Relaxed structures: Ba2PbO4

Films of Ba2PbO4 with (001) faces were cut to different thicknesses. Each has the bulk's composition, and bare surfaces. Indices refer to the conventional cell of the ordered crystal (I4/mmm). The in-plane lattice was held at the bulk's, and all atoms relaxed.

Ba2PbO4 (I4/mmm), relaxed in PBEsol (Quantum ESPRESSO):
{"group": "I4/mmm", "cell": {"a": 4.315, "c": 13.198}, "sites": [["Ba", "4e", 0, 0, 0.3558], ["O", "4c", 0, 0.5, 0], ["O", "4e", 0, 0, 0.1633], ["Pb", "2a", 0, 0, 0]]}

The (001) surface of Ba2PbO4 (I4/mmm), 6.6 Å film, relaxed in PBEsol (Quantum ESPRESSO):
7
Lattice="4.3147 0 0 0 4.3147 0 0 0 17.3202" pbc="T T F"
O 2.157 2.157 6.534
Ba 0 0 6.776
O 2.157 0 8.66
O 0 2.157 8.66
Pb 2.157 2.157 8.66
Ba 0 0 10.544
O 2.157 2.157 10.786

The (001) surface of Ba2PbO4 (I4/mmm), 13.3 Å film, relaxed in PBEsol (Quantum ESPRESSO):
14
Lattice="4.3147 0 0 0 4.3147 0 0 0 23.948" pbc="T T F"
O 2.157 2.157 6.541
Ba 0 0 6.8
O 2.157 0 8.659
O 0 2.157 8.659
Pb 2.157 2.157 8.662
Ba 0 0 10.588
O 2.157 2.157 10.826
O 0 0 13.122
Ba 2.157 2.157 13.36
Pb 0 0 15.286
O 2.157 0 15.289
O 0 2.157 15.289
Ba 2.157 2.157 17.148
O 0 0 17.407

The (001) surface of Ba2PbO4 (I4/mmm), 19.9 Å film, relaxed in PBEsol (Quantum ESPRESSO):
21
Lattice="4.3147 0 0 0 4.3147 0 0 0 30.5758" pbc="T T F"
O 2.157 2.157 6.556
Ba 0 0 6.814
O 2.157 0 8.673
O 0 2.157 8.673
Pb 2.157 2.157 8.676
Ba 0 0 10.599
O 2.157 2.157 10.84
O 0 0 13.133
Ba 2.157 2.157 13.382
Pb 0 0 15.288
O 2.157 0 15.288
O 0 2.157 15.288
Ba 2.157 2.157 17.193
O 0 0 17.443
O 2.157 2.157 19.736
Ba 0 0 19.977
O 2.157 0 21.903
O 0 2.157 21.903
Pb 2.157 2.157 21.899
Ba 0 0 23.762
O 2.157 2.157 24.02
